Relaxed structures: LiCo2O4

One point defect at a time was put into LiCo2O4: Li vacancy; O vacancy (5-fold site); Co vacancy (site 1 of 2). The perfect cell has 28 atoms. Its lattice was held, and the atoms relaxed.

LiCo2O4 (P2/m), spin-polarized, relaxed in PBE:
{"group": "P2/m", "cell": {"a": 4.864, "b": 2.83, "c": 5.138, "beta": 109.6}, "sites": [["Co", "1b", 0, 0.5, 0], ["Co", "1d", 0.5, 0, 0], ["Li", "1c", 0, 0, 0.5], ["O", "2m", 0.2336, 0, 0.1967], ["O", "2n", 0.2582, 0.5, 0.7944]]}

A neutral Li vacancy in LiCo2O4 (P2/m), 28-atom cell, spin-polarized, relaxed in PBE:
{"group": "C2/m", "cell": {"a": 9.729, "b": 11.321, "c": 5.77, "beta": 122.98}, "sites": [["Co", "2a", 0, 0, 0], ["Co", "2b", 0, 0.5, 0], ["Co", "4g", 0, 0.2489, 0], ["Co", "8j", 0.2496, 0.3757, 0.9989], ["Li", "2c", 0, 0, 0.5], ["Li", "4h", 0, 0.2718, 0.5], ["O", "4i", 0.2289, 0, 0.1912], ["O", "4i", 0.2316, 0.5, 0.1979], ["O", "8j", 0.0185, 0.1241, 0.7941], ["O", "8j", 0.0197, 0.3729, 0.8039], ["O", "8j", 0.2323, 0.2496, 0.1975]]}

A neutral O vacancy (5-fold site) in LiCo2O4 (P2/m), 28-atom cell, spin-polarized, relaxed in PBE:
27
Lattice="3.1987 0 -4.802 -4.864 -5.6604 -0.0584 -4.864 5.6604 -0.0584" pbc="T T T"
Co -4.062 -2.831 -4.872
Co -4.062 0.001 -4.872
O -2.407 -2.815 -3.908
O -4.915 -1.415 -3.897
O -2.407 -0.016 -3.908
O 2.405 -0.011 -3.853
O -4.914 1.441 -3.896
O -2.459 2.841 -3.912
O -0.05 1.389 -3.837
Li -5.786 -0.038 -2.526
Li -0.922 2.869 -2.467
Li -1.153 -2.984 -2.423
Li -1.153 0.154 -2.423
O -6.446 -1.415 -1.056
O -6.422 1.373 -1.079
O -3.987 -2.806 -0.987
O -1.598 -1.415 -1.02
O -8.881 0.005 -1.041
O -3.987 -0.024 -0.987
O -1.558 1.458 -1.021
O -4.017 2.826 -0.982
Co -4.835 -4.245 -0.069
Co -4.76 -1.415 -0.087
Co -4.835 1.414 -0.069
Co -4.837 4.245 -0.077
Co -2.415 -2.797 -0.045
Co -2.415 -0.033 -0.045

A neutral Co vacancy (site 1 of 2) in LiCo2O4 (P2/m), 28-atom cell, spin-polarized, relaxed in PBE:
{"group": "C2/m", "cell": {"a": 9.729, "b": 11.321, "c": 5.77, "beta": 122.98}, "sites": [["Co", "2b", 0, 0.5, 0], ["Co", "4g", 0, 0.2441, 0], ["Co", "8j", 0.2449, 0.1231, 0.9957], ["Li", "2c", 0, 0, 0.5], ["Li", "2d", 0, 0.5, 0.5], ["Li", "4h", 0, 0.256, 0.5], ["O", "4i", 0.2326, 0.5, 0.2036], ["O", "4i", 0.2422, 0.5, 0.7934], ["O", "8j", 0.0193, 0.3743, 0.8015], ["O", "8j", 0.0247, 0.1392, 0.7837], ["O", "8j", 0.2308, 0.2477, 0.1978]]}
